Relaxed structures: CsNaPb2Br6

One point defect at a time was put into CsNaPb2Br6: Na vacancy; Br-on-Pb antisite (site 1 of 2); Pb vacancy (site 2 of 2). The perfect cell has 40 atoms. Its lattice was held, and the atoms relaxed.

CsNaPb2Br6 (R3), relaxed in r2SCAN (our DFT code):
{"group": "R3", "cell": {"a": 7.957, "c": 20.852}, "sites": [["Br", "9b", 0.0212, 0.3402, 0.8041], ["Br", "9b", 0.1115, 0.7614, 0.3003], ["Cs", "3a", 0, 0, 0.9982], ["Na", "3a", 0, 0, 0.5334], ["Pb", "3a", 0, 0, 0.22], ["Pb", "3a", 0, 0, 0.733]]}

CsNaPb2Br6 (R3), relaxed in PBEsol (our DFT code):
{"group": "R3", "cell": {"a": 7.888, "c": 20.579}, "sites": [["Br", "9b", 0.0114, 0.3587, 0.53], ["Br", "9b", 0.019, 0.5763, 0.0329], ["Cs", "3a", 0, 0, 0.9993], ["Na", "3a", 0, 0, 0.4676], ["Pb", "3a", 0, 0, 0.267], ["Pb", "3a", 0, 0, 0.7795]]}

CsNaPb2Br6 (R3), relaxed in LDA (SIESTA):
{"group": "R3", "cell": {"a": 7.802, "c": 19.847}, "sites": [["Br", "9b", 0.0066, 0.3141, 0.1334], ["Br", "9b", 0.1079, 0.7504, 0.3023], ["Cs", "3a", 0, 0, 0.9972], ["Na", "3a", 0, 0, 0.5327], ["Pb", "3a", 0, 0, 0.222], ["Pb", "3a", 0, 0, 0.7387]]}

A neutral Na vacancy in CsNaPb2Br6 (R3), 40-atom cell, relaxed in r2SCAN (our DFT code):
{"group": "R3", "cell": {"a": 15.913, "c": 20.852}, "sites": [["Br", "9b", 0.0015, 0.3166, 0.5244], ["Br", "9b", 0.022, 0.861, 0.185], ["Br", "9b", 0.0484, 0.1733, 0.7026], ["Br", "9b", 0.0538, 0.6818, 0.7057], ["Br", "9b", 0.1157, 0.4431, 0.6989], ["Br", "9b", 0.1409, 0.676, 0.2014], ["Br", "9b", 0.1595, 0.1563, 0.8697], ["Br", "9b", 0.1713, 0.0731, 0.352], ["Cs", "3a", 0, 0, 0.0153], ["Cs", "9b", 0.0146, 0.502, 0.0027], ["Na", "9b", 0.0037, 0.4975, 0.4687], ["Pb", "3a", 0, 0, 0.2693], ["Pb", "3a", 0, 0, 0.7817], ["Pb", "9b", 0.1639, 0.8296, 0.6026], ["Pb", "9b", 0.1668, 0.8308, 0.1116]]}

A neutral Na vacancy in CsNaPb2Br6 (R3), 40-atom cell, relaxed in PBEsol (our DFT code):
{"group": "R3", "cell": {"a": 15.775, "c": 20.579}, "sites": [["Br", "9b", 0.0008, 0.315, 0.5251], ["Br", "9b", 0.0229, 0.8612, 0.1846], ["Br", "9b", 0.0482, 0.1747, 0.702], ["Br", "9b", 0.0526, 0.6814, 0.7055], ["Br", "9b", 0.1183, 0.4438, 0.6998], ["Br", "9b", 0.1405, 0.6772, 0.2015], ["Br", "9b", 0.1572, 0.1532, 0.8702], ["Br", "9b", 0.1721, 0.0714, 0.3505], ["Cs", "3a", 0, 0, 0.0146], ["Cs", "9b", 0.0146, 0.5033, 0.0016], ["Na", "9b", 0.0037, 0.4986, 0.4702], ["Pb", "3a", 0, 0, 0.2687], ["Pb", "3a", 0, 0, 0.7818], ["Pb", "9b", 0.164, 0.8301, 0.6033], ["Pb", "9b", 0.1676, 0.8313, 0.1113]]}

A neutral Na vacancy in CsNaPb2Br6 (R3), 40-atom cell, relaxed in LDA (SIESTA):
{"group": "R3", "cell": {"a": 15.604, "c": 19.847}, "sites": [["Br", "9b", 0.0111, 0.8501, 0.8832], ["Br", "9b", 0.0112, 0.313, 0.5178], ["Br", "9b", 0.0139, 0.8597, 0.1706], ["Br", "9b", 0.0303, 0.6911, 0.7169], ["Br", "9b", 0.042, 0.1705, 0.7037], ["Br", "9b", 0.1177, 0.439, 0.6959], ["Br", "9b", 0.1652, 0.6949, 0.2096], ["Br", "9b", 0.1782, 0.09, 0.339], ["Cs", "3a", 0, 0, 0.0219], ["Cs", "9b", 0.0226, 0.4875, 0.0014], ["Na", "9b", 0.008, 0.4929, 0.4731], ["Pb", "3a", 0, 0, 0.26], ["Pb", "3a", 0, 0, 0.7892], ["Pb", "9b", 0.0047, 0.5161, 0.2705], ["Pb", "9b", 0.1656, 0.8274, 0.1085]]}

A neutral Br-on-Pb antisite (site 1 of 2) in CsNaPb2Br6 (R3), 40-atom cell, relaxed in r2SCAN (our DFT code) (doubtful: the result may have an error that comes from the set-up or the analysis):
{"group": "R3", "cell": {"a": 15.913, "c": 20.852}, "sites": [["Br", "3a", 0, 0, 0.2708], ["Br", "9b", 0.0059, 0.8447, 0.8726], ["Br", "9b", 0.0158, 0.3817, 0.172], ["Br", "9b", 0.0449, 0.1663, 0.697], ["Br", "9b", 0.0555, 0.6862, 0.7173], ["Br", "9b", 0.08, 0.9064, 0.1883], ["Br", "9b", 0.106, 0.4356, 0.6878], ["Br", "9b", 0.165, 0.0782, 0.3622], ["Br", "9b", 0.1691, 0.6887, 0.2051], ["Cs", "3a", 0, 0, 0.0288], ["Cs", "9b", 0.0192, 0.5001, 0.0069], ["Na", "3a", 0, 0, 0.4695], ["Na", "9b", 0.0188, 0.4894, 0.4626], ["Pb", "3a", 0, 0, 0.7837], ["Pb", "9b", 0.0001, 0.5114, 0.2691], ["Pb", "9b", 0.1677, 0.3398, 0.1115]]}

A neutral Br-on-Pb antisite (site 1 of 2) in CsNaPb2Br6 (R3), 40-atom cell, relaxed in PBEsol (our DFT code) (doubtful: the result may have an error that comes from the set-up or the analysis):
{"group": "R3", "cell": {"a": 15.775, "c": 20.579}, "sites": [["Br", "3a", 0, 0, 0.2702], ["Br", "9b", 0.0058, 0.8474, 0.8738], ["Br", "9b", 0.0187, 0.3847, 0.1709], ["Br", "9b", 0.0446, 0.1668, 0.6961], ["Br", "9b", 0.0528, 0.687, 0.7175], ["Br", "9b", 0.081, 0.9086, 0.1884], ["Br", "9b", 0.1071, 0.4355, 0.6882], ["Br", "9b", 0.1641, 0.0784, 0.3608], ["Br", "9b", 0.17, 0.6909, 0.2064], ["Cs", "3a", 0, 0, 0.0253], ["Cs", "9b", 0.0199, 0.4988, 0.0062], ["Na", "3a", 0, 0, 0.4702], ["Na", "9b", 0.0186, 0.4882, 0.4637], ["Pb", "3a", 0, 0, 0.7851], ["Pb", "9b", 0.0017, 0.5129, 0.2699], ["Pb", "9b", 0.1678, 0.3399, 0.1111]]}

A neutral Br-on-Pb antisite (site 1 of 2) in CsNaPb2Br6 (R3), 40-atom cell, relaxed in LDA (SIESTA) (doubtful: the result may have an error that comes from the set-up or the analysis):
{"group": "R3", "cell": {"a": 15.604, "c": 19.847}, "sites": [["Br", "3a", 0, 0, 0.2629], ["Br", "9b", 0.019, 0.8567, 0.8846], ["Br", "9b", 0.023, 0.3877, 0.1708], ["Br", "9b", 0.0361, 0.6939, 0.7248], ["Br", "9b", 0.0433, 0.1658, 0.6965], ["Br", "9b", 0.0779, 0.9061, 0.1832], ["Br", "9b", 0.11, 0.4336, 0.6876], ["Br", "9b", 0.1628, 0.0828, 0.3527], ["Br", "9b", 0.1816, 0.1502, 0.542], ["Cs", "3a", 0, 0, 0.03], ["Cs", "9b", 0.0206, 0.4866, 0.0011], ["Na", "3a", 0, 0, 0.4655], ["Na", "9b", 0.0181, 0.4841, 0.4676], ["Pb", "3a", 0, 0, 0.7902], ["Pb", "9b", 0.0038, 0.5212, 0.2692], ["Pb", "9b", 0.1693, 0.8261, 0.107]]}

A neutral Pb vacancy (site 2 of 2) in CsNaPb2Br6 (R3), 40-atom cell, spin-polarized, relaxed in r2SCAN (our DFT code) (doubtful: the result may have an error that comes from the set-up or the analysis):
{"group": "R3", "cell": {"a": 15.913, "c": 20.852}, "sites": [["Br", "9b", 0.0021, 0.3126, 0.534], ["Br", "9b", 0.0113, 0.7271, 0.0247], ["Br", "9b", 0.0212, 0.8441, 0.2008], ["Br", "9b", 0.0848, 0.1811, 0.7014], ["Br", "9b", 0.1326, 0.4489, 0.7045], ["Br", "9b", 0.1565, 0.0317, 0.3691], ["Br", "9b", 0.1579, 0.6707, 0.1942], ["Br", "9b", 0.1693, 0.6961, 0.5141], ["Cs", "3a", 0, 0, 0.9609], ["Cs", "9b", 0.1786, 0.3621, 0.3523], ["Na", "3a", 0, 0, 0.4672], ["Na", "9b", 0.1506, 0.8109, 0.7978], ["Pb", "3a", 0, 0, 0.2719], ["Pb", "9b", 0.0014, 0.494, 0.7804], ["Pb", "9b", 0.0052, 0.5096, 0.27]]}

A neutral Pb vacancy (site 2 of 2) in CsNaPb2Br6 (R3), 40-atom cell, spin-polarized, relaxed in PBEsol (our DFT code) (doubtful: the result may have an error that comes from the set-up or the analysis):
{"group": "R3", "cell": {"a": 15.775, "c": 20.579}, "sites": [["Br", "9b", 0.001, 0.3128, 0.5338], ["Br", "9b", 0.0112, 0.7266, 0.0239], ["Br", "9b", 0.024, 0.8463, 0.2016], ["Br", "9b", 0.0863, 0.1826, 0.7029], ["Br", "9b", 0.1346, 0.4511, 0.7028], ["Br", "9b", 0.1556, 0.0288, 0.3701], ["Br", "9b", 0.1579, 0.6737, 0.1957], ["Br", "9b", 0.1706, 0.6974, 0.5119], ["Cs", "3a", 0, 0, 0.9572], ["Cs", "9b", 0.1805, 0.3647, 0.3507], ["Na", "3a", 0, 0, 0.4692], ["Na", "9b", 0.1527, 0.8104, 0.7992], ["Pb", "3a", 0, 0, 0.2731], ["Pb", "9b", 0.0009, 0.4934, 0.7805], ["Pb", "9b", 0.0035, 0.5086, 0.2704]]}

A neutral Pb vacancy (site 2 of 2) in CsNaPb2Br6 (R3), 40-atom cell, spin-polarized, relaxed in LDA (SIESTA) (doubtful: the result may have an error that comes from the set-up or the analysis):
{"group": "R3", "cell": {"a": 15.604, "c": 19.847}, "sites": [["Br", "9b", 0.0098, 0.3348, 0.2054], ["Br", "9b", 0.0101, 0.7247, 0.0199], ["Br", "9b", 0.0214, 0.8337, 0.2075], ["Br", "9b", 0.0833, 0.1799, 0.706], ["Br", "9b", 0.1453, 0.4573, 0.7058], ["Br", "9b", 0.1527, 0.022, 0.3684], ["Br", "9b", 0.1638, 0.6739, 0.1951], ["Br", "9b", 0.1788, 0.7046, 0.5064], ["Cs", "3a", 0, 0, 0.9547], ["Cs", "9b", 0.1821, 0.8176, 0.3462], ["Na", "3a", 0, 0, 0.4677], ["Na", "9b", 0.1525, 0.8138, 0.8044], ["Pb", "3a", 0, 0, 0.268], ["Pb", "9b", 0.0005, 0.4935, 0.7792], ["Pb", "9b", 0.0043, 0.5035, 0.2688]]}
